Relaxed structures: Pd2Cu13

In Pd2Cu13, one Pd atom in 4 was replaced by Ag or Pt. All runs used one cell of 30 atoms, in which the atoms and the lattice relaxed.

Pd2Cu13 (P-1), relaxed in HSE06:
{"group": "P-1", "cell": {"a": 5.764, "b": 5.86, "c": 6.367, "alpha": 68.23, "beta": 69.13, "gamma": 84.24}, "sites": [["Cu", "1a", 0, 0, 0], ["Cu", "2i", 0.0684, 0.7411, 0.3973], ["Cu", "2i", 0.2023, 0.1958, 0.201], ["Cu", "2i", 0.2682, 0.9382, 0.5997], ["Cu", "2i", 0.3382, 0.6707, 0.9995], ["Cu", "2i", 0.3963, 0.3964, 0.3958], ["Cu", "2i", 0.4716, 0.1304, 0.7975], ["Pd", "2i", 0.1386, 0.4662, 0.792]]}

Ag substituting for Pd in Pd2Cu13 (P-1), 1 in 4, relaxed in r2SCAN:
30
Lattice="-1.6104 3.6867 -5.483 3.489 -2.106 -5.4661 -6.3129 -5.7421 -0.0522" pbc="T T T"
Cu -2.722 -2.631 -9.876
Cu -3.31 -4.821 -8.822
Cu -5.048 -2.972 -8.813
Cu -1.061 -1.077 -8.822
Cu -1.607 -3.272 -7.692
Cu -3.347 -1.432 -7.69
Cu 0.745 0.571 -7.646
Pd -2.209 -5.596 -6.648
Cu -3.936 -3.617 -6.626
Cu 0.114 -1.778 -6.595
Cu -5.6 -1.74 -6.631
Ag -1.6 0.175 -6.629
Cu -0.481 -3.985 -5.494
Cu -6.163 -3.943 -5.518
Cu -2.227 -2.095 -5.501
Cu -3.979 -0.183 -5.505
Cu 1.745 -0.207 -5.473
Cu -1.612 3.684 -5.483
Pd -2.838 -4.339 -4.37
Cu -4.534 -2.39 -4.401
Cu 1.162 -2.425 -4.361
Cu -0.486 -0.548 -4.357
Pd -2.225 1.436 -4.351
Cu -5.153 -4.721 -3.356
Cu -1.111 -2.737 -3.337
Cu -2.824 -0.884 -3.314
Cu -3.372 -3.094 -2.195
Cu 0.617 -1.176 -2.19
Cu -1.116 0.665 -2.179
Cu -1.732 -1.523 -1.125

Ag substituting for Pd in Pd2Cu13 (P-1), 1 in 4, relaxed in PBEsol:
30
Lattice="-1.6182 3.6619 -5.4546 3.4765 -2.0974 -5.4328 -6.2975 -5.7006 -0.0634" pbc="T T T"
Cu -2.729 -2.613 -9.83
Cu -3.315 -4.796 -8.78
Cu -5.048 -2.952 -8.773
Cu -1.067 -1.07 -8.775
Cu -1.614 -3.253 -7.656
Cu -3.349 -1.419 -7.656
Cu 0.727 0.561 -7.604
Pd -2.211 -5.56 -6.616
Cu -3.936 -3.596 -6.596
Cu 0.105 -1.767 -6.561
Cu -5.599 -1.725 -6.604
Ag -1.607 0.173 -6.595
Cu -0.488 -3.963 -5.467
Cu -6.162 -3.919 -5.5
Cu -2.228 -2.081 -5.475
Cu -3.975 -0.178 -5.482
Cu -1.619 3.659 -5.454
Cu 1.738 -0.207 -5.441
Pd -2.835 -4.312 -4.355
Cu -4.531 -2.376 -4.385
Cu 1.156 -2.414 -4.338
Cu -0.492 -0.543 -4.338
Pd -2.229 1.426 -4.332
Cu -5.142 -4.686 -3.347
Cu -1.113 -2.725 -3.319
Cu -2.822 -0.878 -3.3
Cu -3.371 -3.075 -2.191
Cu 0.612 -1.171 -2.179
Cu -1.116 0.665 -2.171
Cu -1.728 -1.516 -1.12

Ag substituting for Pd in Pd2Cu13 (P-1), 1 in 4, relaxed in HSE06:
30
Lattice="-1.6046 3.7426 -5.5565 3.5349 -2.1309 -5.5518 -6.3878 -5.8444 -0.0344" pbc="T T T"
Cu -2.732 -2.669 -10.014
Cu -3.331 -4.907 -8.933
Cu -5.079 -3.018 -8.922
Cu -1.041 -1.091 -8.938
Cu -1.613 -3.334 -7.796
Cu -3.361 -1.456 -7.795
Cu 0.77 0.581 -7.764
Pd -2.228 -5.69 -6.732
Cu -3.963 -3.686 -6.701
Cu -5.644 -1.772 -6.705
Cu 0.128 -1.803 -6.686
Ag -1.602 0.175 -6.713
Cu -0.492 -4.054 -5.572
Cu -6.227 -4.02 -5.578
Cu -2.24 -2.133 -5.572
Cu -3.996 -0.186 -5.567
Cu 1.788 -0.198 -5.552
Cu -4.569 -2.438 -4.452
Pd -2.86 -4.409 -4.426
Cu 1.183 -2.464 -4.427
Cu -0.48 -0.552 -4.419
Pd -2.229 1.457 -4.41
Cu -5.197 -4.799 -3.381
Cu -1.122 -2.787 -3.379
Cu -2.841 -0.894 -3.353
Cu -3.413 -3.152 -2.222
Cu 0.625 -1.199 -2.222
Cu -1.117 0.68 -2.211
Cu -1.749 -1.554 -1.128
Cu -0.002 -0.002 0

Pt substituting for Pd in Pd2Cu13 (P-1), 1 in 4, relaxed in r2SCAN:
30
Lattice="-1.6266 3.6693 -5.4651 3.4781 -2.1213 -5.4516 -6.3028 -5.7253 -0.0806" pbc="T T T"
Cu -2.728 -2.643 -9.87
Cu -3.331 -4.834 -8.82
Cu -5.053 -2.981 -8.805
Cu -1.082 -1.085 -8.795
Cu -1.622 -3.291 -7.693
Cu -3.349 -1.432 -7.673
Cu 0.705 0.546 -7.62
Pd -2.215 -5.601 -6.655
Cu -3.946 -3.624 -6.627
Cu 0.095 -1.78 -6.59
Cu -5.611 -1.748 -6.635
Pt -1.618 0.158 -6.621
Cu -2.823 -7.842 -5.529
Cu -6.19 -3.959 -5.541
Cu -0.484 -3.991 -5.497
Cu -2.224 -2.09 -5.497
Cu -3.967 -0.185 -5.501
Cu 1.744 -0.219 -5.453
Pd -2.834 -4.333 -4.378
Cu -4.548 -2.401 -4.413
Cu 1.163 -2.426 -4.371
Cu -0.504 -0.552 -4.371
Pd -2.237 1.426 -4.335
Cu -5.155 -4.724 -3.375
Cu -1.104 -2.746 -3.326
Cu -2.834 -0.898 -3.303
Cu -3.379 -3.094 -2.207
Cu 0.603 -1.194 -2.193
Cu -1.119 0.658 -2.173
Cu -1.722 -1.536 -1.128

Pt substituting for Pd in Pd2Cu13 (P-1), 1 in 4, relaxed in PBEsol:
30
Lattice="-1.6282 3.6508 -5.4419 3.4661 -2.1102 -5.4235 -6.2836 -5.6905 -0.0838" pbc="T T T"
Cu -2.728 -2.623 -9.828
Cu -3.327 -4.808 -8.779
Cu -5.044 -2.96 -8.768
Cu -1.082 -1.075 -8.754
Cu -1.622 -3.271 -7.658
Cu -3.344 -1.418 -7.642
Cu 0.695 0.542 -7.586
Pd -2.212 -5.566 -6.622
Cu -3.939 -3.602 -6.598
Cu 0.09 -1.767 -6.558
Cu -5.601 -1.732 -6.607
Pt -1.619 0.16 -6.589
Cu -2.816 -7.796 -5.504
Cu -0.488 -3.969 -5.471
Cu -6.178 -3.934 -5.519
Cu -2.222 -2.077 -5.473
Cu -3.959 -0.18 -5.479
Cu 1.737 -0.216 -5.427
Pd -2.828 -4.309 -4.362
Cu -4.537 -2.386 -4.396
Cu -0.506 -0.546 -4.351
Cu 1.158 -2.415 -4.349
Pd -2.234 1.419 -4.321
Cu -5.139 -4.692 -3.361
Cu -1.104 -2.733 -3.309
Cu -2.827 -0.889 -3.29
Cu -3.372 -3.076 -2.2
Cu 0.6 -1.187 -2.182
Cu -1.118 0.659 -2.166
Cu -1.717 -1.527 -1.123

Pt substituting for Pd in Pd2Cu13 (P-1), 1 in 4, relaxed in HSE06:
30
Lattice="-1.6369 3.71 -5.5429 3.5244 -2.142 -5.5344 -6.3831 -5.7954 -0.074" pbc="T T T"
Cu -2.753 -2.666 -10.019
Cu -3.37 -4.897 -8.938
Cu -5.101 -3.012 -8.926
Cu -1.078 -1.09 -8.912
Cu -1.638 -3.333 -7.803
Cu -3.376 -1.44 -7.784
Cu 0.71 0.547 -7.737
Pd -2.241 -5.666 -6.747
Cu -3.987 -3.673 -6.711
Cu -5.674 -1.767 -6.723
Cu 0.098 -1.793 -6.683
Pt -1.633 0.158 -6.712
Cu -2.857 -7.933 -5.605
Cu -6.275 -4.017 -5.618
Cu -0.5 -4.042 -5.578
Cu -2.245 -2.112 -5.574
Cu -3.994 -0.182 -5.574
Cu 1.782 -0.214 -5.533
Cu -4.599 -2.436 -4.473
Pd -2.865 -4.381 -4.44
Cu 1.183 -2.457 -4.437
Cu -0.509 -0.553 -4.444
Pd -2.252 1.44 -4.399
Cu -5.21 -4.779 -3.412
Cu -1.117 -2.786 -3.364
Cu -2.861 -0.904 -3.347
Cu -3.426 -3.135 -2.24
Cu 0.607 -1.216 -2.226
Cu -1.127 0.671 -2.208
Cu -1.739 -1.562 -1.135
